Crystal record: VCr5Mo (P21/m)

This crystal was modelled from VMo6 (R-3m) by replacing 83.3% of the Mo by Cr in an ordered pattern.

Method
PBEsol: plane-wave DFT (Quantum ESPRESSO), gave the structure
MACE-MPA-0: machine-learned potential, relaxed for itself
r2SCAN: meta-GGA DFT (VASP), relaxed for itself

Computing times, on virtual CPUs of a shared Intel Xeon server
Method | k-points | One run
PBEsol (Quantum ESPRESSO) | 7×5×4 | 6.6 min on 16 CPUs
r2SCAN (VASP) | 7×5×4 | not given
MACE-MPA-0 | n/a | under 1 s on 1 CPU
One run is the wall time to compute the 14-atom cell from scratch, at fixed geometry with those k-points, plus any analysis of its bands, orbitals and charges, which differs between methods.

The properties listed below are for a state with no moment on Cr. The density of states is a broadened average over interpolated bands, and can be 20% or more from the value at the Fermi level itself.

Structure
data_VCr5Mo
_symmetry_space_group_name_H-M 'P21/m'
_symmetry_Int_Tables_number 11
_cell_length_a 6.285
_cell_length_b 4.077
_cell_length_c 7.073
_cell_angle_alpha 90
_cell_angle_beta 112.03
_cell_angle_gamma 90
loop_
_atom_site_label
_atom_site_fract_x
_atom_site_fract_y
_atom_site_fract_z
V1 0.0023 0.75 0.7456
Cr1 0.5691 0.25 0.1087
Cr2 0.433 0.25 0.3964
Cr3 0.1475 0.25 0.9604
Cr4 0.144 0.75 0.4691
Cr5 0.2808 0.25 0.6766
Mo1 0.2853 0.75 0.1786

Stability
At 0 K, MACE-MPA-0 finds no imaginary vibration in a supercell of 56 atoms. Its PBEsol energy of mixing from VMo6 and VCr6 in the R-3m structure is +39 meV/atom.

Properties
Property | Method and value
Formation energy (eV/atom) | PBEsol gives −0.008, MACE-MPA-0 gives 0.008
Volume per atom (Å³) | PBEsol gives 12.00, MACE-MPA-0 gives 12.67, r2SCAN gives 12.17
Bulk modulus (GPa) | MACE-MPA-0 gives 252
Density of states within 0.4 eV of E_F (states/eV per atom) | PBEsol gives 0.66, r2SCAN gives 0.60

It has no band gap in PBEsol, and the states at the Fermi level are mainly Cr d.